Computed properties of RuCu2Al (Fm-3m)

RuCu2Al was built from ZrCu2Al (Fm-3m) by replacing Zr by Ru.

VASP relaxed the cell in PBEsol, with PBE PAW potentials (Al, Cu, Ru_pv), a 500 eV cutoff, Gaussian smearing of 0.1 eV. A copy was also relaxed with the machine-learned potential PET-OMat-S.

Computing times, on virtual CPUs of a shared server
Method | k-points | One run
PBEsol (VASP) | 11×11×11 | not given
r2SCAN (GPAW) | 11×11×11 | 1.8 min on 2 CPUs
PET-OMat-S | n/a | under 1 s on 1 CPU
One run is the wall time to compute the 4-atom cell from scratch, at fixed geometry with those k-points, plus any analysis of its bands, orbitals and charges, which differs between methods.

A machine-learned potential finds that this structure, once disturbed, distorts and gains at least 98 meV per atom. The plasma energy is the unscreened one, from the bands' slopes on the Fermi surface, which was sampled on a fine grid of its own, and not on the k-mesh. It is not the plasmon's energy, which is shifted by transitions between bands. Among metals that have been measured, Drude fits to optical data mostly come within 10% of such values for simple and noble metals. They are up to about 40% lower for transition metals and their compounds, and lower still for strongly correlated ones. The product ρλ of resistivity and mean free path follows from the Fermi surface alone, which was sampled on a fine grid of its own, and not on the k-mesh. It assumes one mean free path λ for all electrons, and gives neither ρ nor λ by itself. The smaller it is, the less resistivity a thin film's or wire's surfaces add. As a guide to real films it is rough: among metals that have been measured, fits to resistivity against thickness match it for some, and are larger for most, at times tenfold.

data_RuCu2Al
_symmetry_space_group_name_H-M 'Fm-3m'
_symmetry_Int_Tables_number 225
_cell_length_a 5.857
_cell_length_b 5.857
_cell_length_c 5.857
_cell_angle_alpha 90
_cell_angle_beta 90
_cell_angle_gamma 90
loop_
_atom_site_label
_atom_site_fract_x
_atom_site_fract_y
_atom_site_fract_z
Al1 0 0 0
Cu1 0.25 0.25 0.25
Ru1 0 0 0.5

Property | Method and value
Formation energy (eV/atom) | PBEsol gives −0.019, PET-OMat-S gives −0.027
Volume per atom (Å³) | PBEsol gives 12.56, PET-OMat-S gives 12.97
Drude plasma energy (mean over directions), in eV | PBEsol gives 4.82
Resistivity times mean free path, ρλ (mean over directions), in 10⁻¹⁶ Ω m² | PBEsol gives 9.7

It has no band gap in PBEsol, and the states at the Fermi level are mainly Ru d and Cu d.

At 0 K, PBEsol finds almost no stiffness against one strain.